Relaxed structures: NiTiO3

In NiTiO3, one Ni atom in 8 was replaced by Mg, Ag or Pt. All runs used one cell of 40 atoms, in which the atoms and the lattice relaxed.

Mg substituting for Ni in NiTiO3 (R-3), 1 in 8, spin-polarized, not the ground state, relaxed in r2SCAN:
{"group": "R3", "cell": {"a": 10.053, "c": 13.749}, "sites": [["Mg", "3a", 0, 0, 0.8532], ["Ni", "3a", 0, 0, 0.1507], ["Ni", "9b", 0.0002, 0.4999, 0.8494], ["Ni", "9b", 0.1667, 0.8333, 0.4838], ["O", "9b", 0.0071, 0.6572, 0.7474], ["O", "9b", 0.0071, 0.157, 0.7461], ["O", "9b", 0.0092, 0.183, 0.0804], ["O", "9b", 0.0165, 0.8404, 0.5856], ["O", "9b", 0.017, 0.3416, 0.5858], ["O", "9b", 0.1567, 0.1501, 0.253], ["O", "9b", 0.1576, 0.676, 0.5864], ["O", "9b", 0.1738, 0.4906, 0.0806], ["Ti", "3a", 0, 0, 0.3567], ["Ti", "3a", 0, 0, 0.6426], ["Ti", "9b", 0.0008, 0.5003, 0.3566], ["Ti", "9b", 0.1666, 0.8325, 0.9771]]}

Mg substituting for Ni in NiTiO3 (R-3), 1 in 8, spin-polarized, not the ground state, relaxed in PBEsol:
{"group": "R3", "cell": {"a": 10.012, "c": 13.6}, "sites": [["Mg", "3a", 0, 0, 0.8532], ["Ni", "3a", 0, 0, 0.152], ["Ni", "9b", 0.0004, 0.4998, 0.8483], ["Ni", "9b", 0.1669, 0.8331, 0.4849], ["O", "9b", 0.0049, 0.1564, 0.7457], ["O", "9b", 0.0054, 0.6568, 0.7486], ["O", "9b", 0.0094, 0.1818, 0.0812], ["O", "9b", 0.0153, 0.8386, 0.5845], ["O", "9b", 0.0162, 0.3406, 0.5847], ["O", "9b", 0.156, 0.1512, 0.2524], ["O", "9b", 0.1576, 0.6766, 0.5863], ["O", "9b", 0.1721, 0.4901, 0.0815], ["Ti", "3a", 0, 0, 0.3561], ["Ti", "3a", 0, 0, 0.6422], ["Ti", "9b", 0.001, 0.5006, 0.3562], ["Ti", "9b", 0.1671, 0.8325, 0.9781]]}

Ag substituting for Ni in NiTiO3 (R-3), 1 in 8, spin-polarized, not the ground state, relaxed in r2SCAN:
{"group": "R3", "cell": {"a": 10.107, "c": 13.846}, "sites": [["Ag", "3a", 0, 0, 0.8564], ["Ni", "3a", 0, 0, 0.1508], ["Ni", "9b", 0.0013, 0.5004, 0.85], ["Ni", "9b", 0.0031, 0.5015, 0.1506], ["O", "9b", 0.0012, 0.1606, 0.74], ["O", "9b", 0.0068, 0.6574, 0.7502], ["O", "9b", 0.0088, 0.1819, 0.0791], ["O", "9b", 0.0155, 0.8413, 0.5848], ["O", "9b", 0.0177, 0.344, 0.5843], ["O", "9b", 0.1438, 0.677, 0.5889], ["O", "9b", 0.1548, 0.149, 0.2541], ["O", "9b", 0.1752, 0.4905, 0.0806], ["Ti", "3a", 0, 0, 0.3562], ["Ti", "3a", 0, 0, 0.642], ["Ti", "9b", 0.1641, 0.8301, 0.6901], ["Ti", "9b", 0.1668, 0.3378, 0.9788]]}

Ag substituting for Ni in NiTiO3 (R-3), 1 in 8, spin-polarized, not the ground state, relaxed in PBEsol:
{"group": "R3", "cell": {"a": 10.058, "c": 13.662}, "sites": [["Ag", "3a", 0, 0, 0.8619], ["Ni", "3a", 0, 0, 0.1521], ["Ni", "9b", 0.0008, 0.4997, 0.8485], ["Ni", "9b", 0.0026, 0.5014, 0.1522], ["O", "9b", 0.0032, 0.6559, 0.7516], ["O", "9b", 0.0098, 0.181, 0.0799], ["O", "9b", 0.0135, 0.8394, 0.5834], ["O", "9b", 0.0179, 0.3428, 0.5822], ["O", "9b", 0.1405, 0.6776, 0.5884], ["O", "9b", 0.1535, 0.1505, 0.2528], ["O", "9b", 0.1621, 0.0015, 0.7389], ["O", "9b", 0.173, 0.49, 0.0815], ["Ti", "3a", 0, 0, 0.3561], ["Ti", "3a", 0, 0, 0.6441], ["Ti", "9b", 0.0007, 0.5032, 0.3573], ["Ti", "9b", 0.167, 0.3377, 0.9787]]}

Pt substituting for Ni in NiTiO3 (R-3), 1 in 8, spin-polarized, not the ground state, relaxed in r2SCAN:
40
Lattice="-0.0106 -5.7848 -4.5439 -4.9787 2.9293 -4.6026 5.1199 3.023 -4.6985" pbc="T T T"
Ni 0.136 0.153 -11.766
O 1.651 0.07 -10.357
O -0.764 -1.215 -10.298
O -0.615 1.422 -10.34
Ti 2.578 -1.349 -9.565
Ti -2.45 -1.318 -9.482
Ti 0.127 2.96 -9.538
Ti 0.066 0.088 -8.922
O 0.928 4.34 -8.179
O -1.761 -2.757 -8.055
O 3.351 -2.697 -8.149
O -4.014 -1.284 -8.062
O 1.072 -1.287 -8.148
O -1.609 -0.079 -8.086
O 3.445 -0.006 -8.15
O 0.797 1.62 -8.118
O -1.467 3.038 -8.063
Ni 0.073 -2.79 -7.154
Ni 2.586 1.537 -7.185
Ni -2.426 1.509 -7.114
Ni 2.591 -1.383 -6.728
Ni 0.073 2.994 -6.717
Ni -2.475 -1.411 -6.636
O 1.931 2.951 -5.871
O 1.711 0.166 -5.803
O 1.589 -2.89 -5.715
O -0.673 -1.472 -5.682
O -3.305 0.177 -5.664
O 4.014 1.225 -5.74
O -0.95 1.457 -5.743
O -3.213 2.893 -5.691
O -0.81 -4.128 -5.644
Ti 0.098 0.136 -4.952
Ti 2.654 1.519 -4.359
Ti -0.031 -2.828 -4.254
Ti -2.519 1.506 -4.282
O 0.918 1.615 -3.836
O 0.758 -1.263 -3.45
O -1.542 0.115 -3.434
Pt -0.004 0.1 -2.109

Pt substituting for Ni in NiTiO3 (R-3), 1 in 8, spin-polarized, not the ground state, relaxed in PBEsol:
40
Lattice="-0.0079 -5.7663 -4.504 -4.9769 2.9148 -4.5527 5.0741 2.98 -4.6179" pbc="T T T"
Ni 0.09 0.115 -11.604
O -0.778 -1.235 -10.197
O 1.614 0.056 -10.237
O -0.663 1.411 -10.228
Ti 2.521 -1.37 -9.42
Ti -2.456 -1.321 -9.362
Ti 0.093 2.931 -9.408
Ti 0.046 0.073 -8.83
O 0.887 4.306 -8.051
O -1.751 -2.755 -7.963
O 3.313 -2.718 -8.027
O -4.025 -1.315 -7.963
O 1.033 -1.312 -8.033
O -1.636 -0.084 -7.984
O 3.392 -0.027 -8.034
O 0.779 1.598 -8.008
O -1.486 2.995 -7.974
Ni 0.046 -2.791 -7.052
Ni 2.541 1.5 -7.076
Ni -2.428 1.486 -7.022
Ni 2.559 -1.396 -6.653
Ni 0.053 2.972 -6.65
Ni -2.486 -1.414 -6.585
O 1.869 2.897 -5.767
O 1.566 -2.884 -5.652
O 1.716 0.146 -5.724
O 4.021 1.292 -5.677
O -0.946 1.46 -5.685
O -0.809 -4.152 -5.592
O -0.702 -1.482 -5.638
O -3.29 0.161 -5.611
O -3.226 2.867 -5.634
Ti 0.069 0.102 -4.918
Ti 2.614 1.491 -4.298
Ti -0.027 -2.848 -4.222
Ti -2.514 1.499 -4.245
O 0.87 1.533 -3.695
O 0.77 -1.281 -3.413
O -1.543 0.08 -3.401
Pt -0.004 0.07 -2.098
